Relaxed structures: Ni3P

The outermost plane of Ni on both faces of a (001) film of Ni3P was replaced by Co, Cu or Pt. The film has 12 atoms in its cell. They relaxed, at the in-plane lattice that an earlier step gave it.

A (001) film of Ni3P, about 10 Å thick, relaxed in PBEsol:
12
Lattice="4.2277 0.0001 0 -1.3195 3.0685 0 0 0 22.0775" pbc="T T F"
Ni 0.247 1.924 6.678
P 1.802 0.775 7.63
Ni 2.491 2.889 7.871
Ni 0.388 1.985 9.051
Ni 2.555 1.099 9.787
Ni 0.416 0.179 11.039
P 1.2 2.334 11.039
Ni 2.555 1.099 12.291
Ni 0.388 1.985 13.027
Ni 2.491 2.889 14.207
P 1.802 0.775 14.448
Ni 0.247 1.924 15.399

A (001) film of Ni3P, about 10 Å thick, with Co for the outermost Ni, spin-polarized, relaxed in PBEsol:
12
Lattice="4.2277 0.0001 0 -1.3195 3.0685 0 0 0 21.7207" pbc="T T F"
Co 0.292 1.943 6.502
P 1.81 0.778 7.44
Ni 2.496 2.891 7.696
Ni 0.364 1.974 8.87
Ni 2.537 1.091 9.604
Ni 0.398 0.171 10.86
P 1.185 2.328 10.86
Ni 2.537 1.091 12.117
Ni 0.364 1.974 12.851
Ni 2.496 2.891 14.025
P 1.81 0.778 14.281
Co 0.292 1.943 15.219

A (001) film of Ni3P, about 10 Å thick, with Cu for the outermost Ni, relaxed in PBEsol:
12
Lattice="4.2277 0.0001 0 -1.3195 3.0685 0 0 0 21.7207" pbc="T T F"
Cu 0.146 1.881 6.433
P 1.804 0.776 7.506
Ni 2.494 2.89 7.634
Ni 0.407 1.993 8.858
Ni 2.588 1.113 9.615
Ni 0.459 0.197 10.86
P 1.241 2.352 10.86
Ni 2.588 1.113 12.105
Ni 0.407 1.993 12.862
Ni 2.494 2.89 14.087
P 1.804 0.776 14.214
Cu 0.146 1.881 15.288

A (001) film of Ni3P, about 10 Å thick, with Pt for the outermost Ni, relaxed in PBEsol:
12
Lattice="4.2277 0.0001 0 -1.3195 3.0685 0 0 0 21.7207" pbc="T T F"
Pt 0.192 1.901 6.308
P 1.834 0.789 7.473
Ni 2.481 2.885 7.696
Ni 0.405 1.992 8.865
Ni 2.566 1.104 9.614
Ni 0.423 0.182 10.86
P 1.2 2.334 10.86
Ni 2.566 1.104 12.107
Ni 0.405 1.992 12.855
Ni 2.481 2.885 14.025
P 1.834 0.789 14.247
Pt 0.192 1.901 15.413
